Relaxed structures: RbCdClBr2

Biaxial strain was applied to RbCdClBr2 in the (001) plane. Positive strain is tensile. Indices refer to the conventional cell of the ordered crystal (P21/m). The atoms and the rest of the lattice relaxed, so that the only stress is the imposed one.

RbCdClBr2 (P21/m), relaxed in PBEsol (our DFT code):
{"group": "P2_1/m", "cell": {"a": 8.583, "b": 4.22, "c": 8.865, "beta": 100.33}, "sites": [["Br", "2e", 0.1338, 0.75, 0.9105], ["Br", "2e", 0.4497, 0.25, 0.1668], ["Cd", "2e", 0.3266, 0.25, 0.8566], ["Cl", "2e", 0.2136, 0.25, 0.5777], ["Rb", "2e", 0.1472, 0.75, 0.3097]]}

RbCdClBr2 (P21/m), relaxed in LDA (SIESTA):
{"group": "P2_1/m", "cell": {"a": 8.25, "b": 4.162, "c": 8.737, "beta": 99.24}, "sites": [["Br", "2e", 0.1275, 0.75, 0.9106], ["Br", "2e", 0.4432, 0.25, 0.1696], ["Cd", "2e", 0.327, 0.25, 0.8546], ["Cl", "2e", 0.2138, 0.25, 0.5738], ["Rb", "2e", 0.1492, 0.75, 0.3101]]}

RbCdClBr2 (P21/m), -1.5% biaxial strain in the (001) plane, relaxed in r2SCAN (our DFT code):
{"group": "P2_1/m", "cell": {"a": 8.542, "b": 4.201, "c": 9.095, "beta": 100.02}, "sites": [["Br", "2e", 0.131, 0.75, 0.9056], ["Br", "2e", 0.4443, 0.25, 0.1638], ["Cd", "2e", 0.3268, 0.25, 0.852], ["Cl", "2e", 0.2176, 0.25, 0.5777], ["Rb", "2e", 0.1523, 0.75, 0.3101]]}

RbCdClBr2 (P21/m), -1.5% biaxial strain in the (001) plane, relaxed in PBEsol (our DFT code):
{"group": "P2_1/m", "cell": {"a": 8.454, "b": 4.157, "c": 8.999, "beta": 99.94}, "sites": [["Br", "2e", 0.1308, 0.75, 0.9096], ["Br", "2e", 0.4457, 0.25, 0.1643], ["Cd", "2e", 0.3267, 0.25, 0.8535], ["Cl", "2e", 0.2147, 0.25, 0.5784], ["Rb", "2e", 0.1499, 0.75, 0.3115]]}

RbCdClBr2 (P21/m), -1.5% biaxial strain in the (001) plane, relaxed in LDA (SIESTA):
{"group": "P2_1/m", "cell": {"a": 8.127, "b": 4.1, "c": 8.882, "beta": 99.03}, "sites": [["Br", "2e", 0.1243, 0.75, 0.9093], ["Br", "2e", 0.4384, 0.25, 0.1662], ["Cd", "2e", 0.3273, 0.25, 0.8515], ["Cl", "2e", 0.2164, 0.25, 0.5744], ["Rb", "2e", 0.1509, 0.75, 0.3123]]}

RbCdClBr2 (P21/m), -0.75% biaxial strain in the (001) plane, relaxed in r2SCAN (our DFT code):
{"group": "P2_1/m", "cell": {"a": 8.607, "b": 4.233, "c": 9.03, "beta": 100.35}, "sites": [["Br", "2e", 0.1322, 0.75, 0.9061], ["Br", "2e", 0.4465, 0.25, 0.1647], ["Cd", "2e", 0.3263, 0.25, 0.8539], ["Cl", "2e", 0.2164, 0.25, 0.5777], ["Rb", "2e", 0.152, 0.75, 0.3091]]}

RbCdClBr2 (P21/m), -0.75% biaxial strain in the (001) plane, relaxed in PBEsol (our DFT code):
{"group": "P2_1/m", "cell": {"a": 8.518, "b": 4.188, "c": 8.936, "beta": 100.19}, "sites": [["Br", "2e", 0.1322, 0.75, 0.9103], ["Br", "2e", 0.448, 0.25, 0.1656], ["Cd", "2e", 0.3264, 0.25, 0.8552], ["Cl", "2e", 0.2136, 0.25, 0.5783], ["Rb", "2e", 0.1488, 0.75, 0.3107]]}

RbCdClBr2 (P21/m), -0.75% biaxial strain in the (001) plane, relaxed in LDA (SIESTA):
{"group": "P2_1/m", "cell": {"a": 8.189, "b": 4.131, "c": 8.817, "beta": 99.26}, "sites": [["Br", "2e", 0.1259, 0.75, 0.9104], ["Br", "2e", 0.4415, 0.25, 0.1679], ["Cd", "2e", 0.3266, 0.25, 0.8531], ["Cl", "2e", 0.2137, 0.25, 0.5744], ["Rb", "2e", 0.1511, 0.75, 0.3113]]}

RbCdClBr2 (P21/m), +0.75% biaxial strain in the (001) plane, relaxed in r2SCAN (our DFT code):
{"group": "P2_1/m", "cell": {"a": 8.737, "b": 4.297, "c": 8.913, "beta": 100.86}, "sites": [["Br", "2e", 0.1347, 0.75, 0.9067], ["Br", "2e", 0.4501, 0.25, 0.1668], ["Cd", "2e", 0.3258, 0.25, 0.8567], ["Cl", "2e", 0.2149, 0.25, 0.5771], ["Rb", "2e", 0.1499, 0.75, 0.3076]]}

RbCdClBr2 (P21/m), +0.75% biaxial strain in the (001) plane, relaxed in PBEsol (our DFT code):
{"group": "P2_1/m", "cell": {"a": 8.647, "b": 4.252, "c": 8.814, "beta": 100.64}, "sites": [["Br", "2e", 0.1351, 0.75, 0.9108], ["Br", "2e", 0.4518, 0.25, 0.1678], ["Cd", "2e", 0.3264, 0.25, 0.8581], ["Cl", "2e", 0.2126, 0.25, 0.5777], ["Rb", "2e", 0.1461, 0.75, 0.3092]]}

RbCdClBr2 (P21/m), +0.75% biaxial strain in the (001) plane, relaxed in LDA (SIESTA):
{"group": "P2_1/m", "cell": {"a": 8.313, "b": 4.193, "c": 8.678, "beta": 99.44}, "sites": [["Br", "2e", 0.1289, 0.75, 0.9108], ["Br", "2e", 0.4455, 0.25, 0.171], ["Cd", "2e", 0.3268, 0.25, 0.8559], ["Cl", "2e", 0.2122, 0.25, 0.5735], ["Rb", "2e", 0.1482, 0.75, 0.3095]]}

RbCdClBr2 (P21/m), +1.5% biaxial strain in the (001) plane, relaxed in r2SCAN (our DFT code):
{"group": "P2_1/m", "cell": {"a": 8.803, "b": 4.329, "c": 8.865, "beta": 101.2}, "sites": [["Br", "2e", 0.1358, 0.75, 0.9068], ["Br", "2e", 0.4521, 0.25, 0.1676], ["Cd", "2e", 0.3254, 0.25, 0.8581], ["Cl", "2e", 0.2138, 0.25, 0.577], ["Rb", "2e", 0.149, 0.75, 0.3072]]}

RbCdClBr2 (P21/m), +1.5% biaxial strain in the (001) plane, relaxed in PBEsol (our DFT code):
{"group": "P2_1/m", "cell": {"a": 8.711, "b": 4.283, "c": 8.767, "beta": 100.98}, "sites": [["Br", "2e", 0.1365, 0.75, 0.911], ["Br", "2e", 0.454, 0.25, 0.1687], ["Cd", "2e", 0.3262, 0.25, 0.8594], ["Cl", "2e", 0.2116, 0.25, 0.5776], ["Rb", "2e", 0.1447, 0.75, 0.3088]]}

RbCdClBr2 (P21/m), +1.5% biaxial strain in the (001) plane, relaxed in LDA (SIESTA):
{"group": "P2_1/m", "cell": {"a": 8.374, "b": 4.225, "c": 8.626, "beta": 99.7}, "sites": [["Br", "2e", 0.1301, 0.75, 0.9105], ["Br", "2e", 0.4476, 0.25, 0.1721], ["Cd", "2e", 0.3265, 0.25, 0.857], ["Cl", "2e", 0.2113, 0.25, 0.5731], ["Rb", "2e", 0.1477, 0.75, 0.3088]]}

RbCdClBr2 (P21/m), +1.5% biaxial strain in the (001) plane, other dimensions held, relaxed in r2SCAN (our DFT code):
{"group": "P2_1/m", "cell": {"a": 8.802, "b": 4.329, "c": 8.968, "beta": 100.67}, "sites": [["Br", "2e", 0.1363, 0.75, 0.9073], ["Br", "2e", 0.4507, 0.25, 0.1649], ["Cd", "2e", 0.3258, 0.25, 0.8576], ["Cl", "2e", 0.2155, 0.25, 0.5793], ["Rb", "2e", 0.1478, 0.75, 0.3089]]}

RbCdClBr2 (P21/m), +1.5% biaxial strain in the (001) plane, other dimensions held, relaxed in PBEsol (our DFT code):
{"group": "P2_1/m", "cell": {"a": 8.711, "b": 4.283, "c": 8.87, "beta": 100.49}, "sites": [["Br", "2e", 0.1369, 0.75, 0.9115], ["Br", "2e", 0.4528, 0.25, 0.1659], ["Cd", "2e", 0.3264, 0.25, 0.8589], ["Cl", "2e", 0.2129, 0.25, 0.5799], ["Rb", "2e", 0.1439, 0.75, 0.3105]]}

RbCdClBr2 (P21/m), +1.5% biaxial strain in the (001) plane, other dimensions held, relaxed in LDA (SIESTA):
{"group": "P2_1/m", "cell": {"a": 8.375, "b": 4.225, "c": 8.74, "beta": 99.4}, "sites": [["Br", "2e", 0.1301, 0.75, 0.9114], ["Br", "2e", 0.4468, 0.25, 0.1689], ["Cd", "2e", 0.3261, 0.25, 0.8566], ["Cl", "2e", 0.212, 0.25, 0.5755], ["Rb", "2e", 0.148, 0.75, 0.3107]]}
